Relaxed structures: BeNi

In BeNi, a fraction x of the Be atoms was replaced by Al. Every composition used one cell of 4 atoms with 2 of these sites, and the atoms and the lattice relaxed.

BeAlNi2 (Fm-3m), relaxed in PBE (Quantum ESPRESSO):
{"group": "Fm-3m", "cell": {"a": 5.545}, "sites": [["Al", "4a", 0, 0, 0], ["Be", "4b", 0, 0, 0.5], ["Ni", "8c", 0.25, 0.25, 0.25]]}

BeAlNi2 (Fm-3m), relaxed in MS2 (VASP):
{"group": "Fm-3m", "cell": {"a": 5.478}, "sites": [["Al", "4a", 0, 0, 0], ["Be", "4b", 0, 0, 0.5], ["Ni", "8c", 0.25, 0.25, 0.25]]}
